Relaxed structures: Ni2Ag2In5Bi

In Ni2Ag2In5Bi, one In atom in 15 (6-fold site) was replaced by Ga or Pb. All runs used one cell of 30 atoms, in which the atoms and the lattice relaxed.

Ni2Ag2In5Bi (P3m1), relaxed in r2SCAN:
{"group": "P3m1", "cell": {"a": 4.538, "c": 11.865}, "sites": [["Ag", "1a", 0, 0, 0.064], ["Ag", "1a", 0, 0, 0.5887], ["Bi", "1a", 0, 0, 0.3273], ["In", "1a", 0, 0, 0.8255], ["In", "1b", "1/3", "2/3", 0.4905], ["In", "1b", "1/3", "2/3", 0.9643], ["In", "1c", "2/3", "1/3", 0.1583], ["In", "1c", "2/3", "1/3", 0.693], ["Ni", "1c", "2/3", "1/3", 0.4704], ["Ni", "1c", "2/3", "1/3", 0.9179]]}

Ni2Ag2In5Bi (P3m1), relaxed in PBEsol:
{"group": "P3m1", "cell": {"a": 4.509, "c": 11.705}, "sites": [["Ag", "1a", 0, 0, 0.4124], ["Ag", "1a", 0, 0, 0.9354], ["Bi", "1a", 0, 0, 0.6722], ["In", "1a", 0, 0, 0.1748], ["In", "1b", "1/3", "2/3", 0.0334], ["In", "1b", "1/3", "2/3", 0.5079], ["In", "1c", "2/3", "1/3", 0.3084], ["In", "1c", "2/3", "1/3", 0.8392], ["Ni", "1c", "2/3", "1/3", 0.0803], ["Ni", "1c", "2/3", "1/3", 0.5362]]}

Ni2Ag2In5Bi (P3m1), relaxed in r2SCAN+SOC:
{"group": "P3m1", "cell": {"a": 4.536, "c": 11.945}, "sites": [["Ag", "1a", 0, 0, 0.062], ["Ag", "1a", 0, 0, 0.5888], ["Bi", "1a", 0, 0, 0.3247], ["In", "1a", 0, 0, 0.8251], ["In", "1b", "1/3", "2/3", 0.1563], ["In", "1b", "1/3", "2/3", 0.6948], ["In", "1c", "2/3", "1/3", 0.4906], ["In", "1c", "2/3", "1/3", 0.963], ["Ni", "1b", "1/3", "2/3", 0.4771], ["Ni", "1b", "1/3", "2/3", 0.9175]]}

Ni2Ag2In5Bi (P3m1), relaxed in HSE06:
{"group": "P3m1", "cell": {"a": 4.559, "c": 11.766}, "sites": [["Ag", "1a", 0, 0, 0.4126], ["Ag", "1a", 0, 0, 0.9353], ["Bi", "1a", 0, 0, 0.6727], ["In", "1a", 0, 0, 0.1744], ["In", "1b", "1/3", "2/3", 0.035], ["In", "1b", "1/3", "2/3", 0.5092], ["In", "1c", "2/3", "1/3", 0.3077], ["In", "1c", "2/3", "1/3", 0.8383], ["Ni", "1c", "2/3", "1/3", 0.0802], ["Ni", "1c", "2/3", "1/3", 0.5344]]}

Ga substituting for In (6-fold site) in Ni2Ag2In5Bi (P3m1), 1 in 15, relaxed in r2SCAN:
{"group": "P31m", "cell": {"a": 7.796, "c": 11.932}, "sites": [["Ag", "3c", 0, 0.6689, 0.936], ["Ag", "3c", 0, 0.6745, 0.4118], ["Bi", "3c", 0, 0.6778, 0.6696], ["Ga", "1a", 0, 0, 0.509], ["In", "1a", 0, 0, 0.0369], ["In", "2b", "1/3", "2/3", 0.0352], ["In", "2b", "1/3", "2/3", 0.5108], ["In", "3c", 0, 0.3366, 0.8416], ["In", "3c", 0, 0.3374, 0.3077], ["In", "3c", 0, 0.6669, 0.175], ["Ni", "3c", 0, 0.3117, 0.5284], ["Ni", "3c", 0, 0.333, 0.0839]]}

Ga substituting for In (6-fold site) in Ni2Ag2In5Bi (P3m1), 1 in 15, relaxed in PBEsol:
{"group": "P31m", "cell": {"a": 7.749, "c": 11.77}, "sites": [["Ag", "3c", 0, 0.3234, 0.4132], ["Ag", "3c", 0, 0.3318, 0.9355], ["Bi", "3c", 0, 0.3239, 0.6702], ["Ga", "1a", 0, 0, 0.5089], ["In", "1a", 0, 0, 0.034], ["In", "2b", "1/3", "2/3", 0.0336], ["In", "2b", "1/3", "2/3", 0.5089], ["In", "3c", 0, 0.3321, 0.1755], ["In", "3c", 0, 0.6615, 0.3087], ["In", "3c", 0, 0.6639, 0.8392], ["Ni", "3c", 0, 0.6666, 0.0818], ["Ni", "3c", 0, 0.6862, 0.5334]]}

Ga substituting for In (6-fold site) in Ni2Ag2In5Bi (P3m1), 1 in 15, relaxed in HSE06:
{"group": "P31m", "cell": {"a": 7.841, "c": 11.81}, "sites": [["Ag", "3c", 0, 0.6701, 0.0649], ["Ag", "3c", 0, 0.6751, 0.5867], ["Bi", "3c", 0, 0.6779, 0.3293], ["Ga", "1a", 0, 0, 0.4904], ["In", "1a", 0, 0, 0.962], ["In", "2b", "1/3", "2/3", 0.4894], ["In", "2b", "1/3", "2/3", 0.9662], ["In", "3c", 0, 0.3366, 0.6919], ["In", "3c", 0, 0.3374, 0.162], ["In", "3c", 0, 0.6655, 0.8252], ["Ni", "3c", 0, 0.3121, 0.467], ["Ni", "3c", 0, 0.3333, 0.9184]]}

Pb substituting for In (6-fold site) in Ni2Ag2In5Bi (P3m1), 1 in 15, relaxed in r2SCAN:
{"group": "P31m", "cell": {"a": 7.881, "c": 11.941}, "sites": [["Ag", "3c", 0, 0.6619, 0.4095], ["Ag", "3c", 0, 0.6673, 0.9376], ["Bi", "3c", 0, 0.6507, 0.6814], ["In", "1a", 0, 0, 0.0388], ["In", "2b", "1/3", "2/3", 0.0358], ["In", "2b", "1/3", "2/3", 0.509], ["In", "3c", 0, 0.3298, 0.3034], ["In", "3c", 0, 0.3312, 0.8429], ["In", "3c", 0, 0.6644, 0.174], ["Ni", "3c", 0, 0.333, 0.0806], ["Ni", "3c", 0, 0.3381, 0.5202], ["Pb", "1a", 0, 0, 0.523]]}

Pb substituting for In (6-fold site) in Ni2Ag2In5Bi (P3m1), 1 in 15, relaxed in PBEsol:
{"group": "P31m", "cell": {"a": 7.833, "c": 11.758}, "sites": [["Ag", "3c", 0, 0.6616, 0.4103], ["Ag", "3c", 0, 0.6669, 0.9361], ["Bi", "3c", 0, 0.6522, 0.6768], ["In", "1a", 0, 0, 0.0367], ["In", "2b", "1/3", "2/3", 0.033], ["In", "2b", "1/3", "2/3", 0.5063], ["In", "3c", 0, 0.3293, 0.3062], ["In", "3c", 0, 0.3307, 0.841], ["In", "3c", 0, 0.6641, 0.1741], ["Ni", "3c", 0, 0.333, 0.0802], ["Ni", "3c", 0, 0.3389, 0.5303], ["Pb", "1a", 0, 0, 0.5198]]}

Pb substituting for In (6-fold site) in Ni2Ag2In5Bi (P3m1), 1 in 15, relaxed in r2SCAN+SOC:
{"group": "P31m", "cell": {"a": 7.865, "c": 12.089}, "sites": [["Ag", "3c", 0, 0.6617, 0.409], ["Ag", "3c", 0, 0.6677, 0.9409], ["Bi", "3c", 0, 0.6528, 0.6884], ["In", "1a", 0, 0, 0.0407], ["In", "2b", "1/3", "2/3", 0.0373], ["In", "2b", "1/3", "2/3", 0.5102], ["In", "3c", 0, 0.3299, 0.2995], ["In", "3c", 0, 0.3315, 0.8448], ["In", "3c", 0, 0.6642, 0.1743], ["Ni", "3c", 0, 0.333, 0.0802], ["Ni", "3c", 0, 0.336, 0.5101], ["Pb", "1a", 0, 0, 0.523]]}

Pb substituting for In (6-fold site) in Ni2Ag2In5Bi (P3m1), 1 in 15, relaxed in HSE06:
{"group": "P31m", "cell": {"a": 7.923, "c": 11.816}, "sites": [["Ag", "3c", 0, 0.3328, 0.9361], ["Ag", "3c", 0, 0.3385, 0.411], ["Bi", "3c", 0, 0.3467, 0.6786], ["In", "1a", 0, 0, 0.0379], ["In", "2b", "1/3", "2/3", 0.035], ["In", "2b", "1/3", "2/3", 0.5086], ["In", "3c", 0, 0.3354, 0.1738], ["In", "3c", 0, 0.6686, 0.8395], ["In", "3c", 0, 0.6709, 0.3052], ["Ni", "3c", 0, 0.6607, 0.5274], ["Ni", "3c", 0, 0.6671, 0.0799], ["Pb", "1a", 0, 0, 0.5205]]}
